Crystal record: Sn7Te (Fm-3m)

Sn7Te was built from Zr7Te (Fm-3m) by replacing Zr by Sn.

How was it computed?
r2SCAN: meta-GGA DFT (VASP), gave the structure
PBEsol: plane-wave DFT (VASP), relaxed for itself
MACE-MPA-0: machine-learned potential, relaxed for itself

Computing times, on virtual CPUs of a shared Intel Xeon server
Method | k-points | One run
r2SCAN (VASP) | 8×8×8 | 4.3 min on 2 CPUs
PBEsol (VASP) | 8×8×8 | 3.3 min on 1 CPU
MACE-MPA-0 | n/a | under 1 s on 1 CPU
One run is the wall time to compute the 8-atom cell from scratch, at fixed geometry with those k-points, plus any analysis of its bands, orbitals and charges, which differs between methods.

A machine-learned potential finds that this structure, once disturbed, distorts and gains at least 61 meV per atom. The density of states is a broadened average over interpolated bands, and can be 20% or more from the value at the Fermi level itself.

Where are the atoms?
The crystal is cubic (Fm-3m). Its primitive cell in JSON:
{"lattice_angstrom": [[0.0, 4.8149, 4.8149], [4.8149, 0.0, 4.8149], [4.8149, 4.8149, 0.0]], "species": ["Sn", "Sn", "Sn", "Sn", "Sn", "Sn", "Sn", "Te"], "fractional": [[0.0, 0.0, 0.0], [0.5, 0.0, 0.0], [0.5, 0.0, 0.5], [0.0, 0.5, 0.5], [0.0, 0.5, 0.0], [0.5, 0.5, 0.0], [0.0, 0.0, 0.5], [0.5, 0.5, 0.5]]}

What does the calculation predict?
Property | Method and value
Formation energy (eV/atom) | r2SCAN gives 0.248, PBEsol gives 0.012, MACE-MPA-0 gives 0.033
Volume per atom (Å³) | r2SCAN gives 27.91, PBEsol gives 26.86, MACE-MPA-0 gives 27.84
Bulk modulus (GPa) | MACE-MPA-0 gives 48
Density of states at E_F (states/eV per atom) | r2SCAN gives 0.62, PBEsol gives 0.64
Highest phonon at Γ (cm⁻¹) | PBEsol gives 98, MACE-MPA-0 gives 94

It has no band gap in r2SCAN, and the states at the Fermi level are mainly Sn p.

What is known of its stability?
At 0 K, r2SCAN finds almost no stiffness against one strain. In r2SCAN it is unstable against its elements.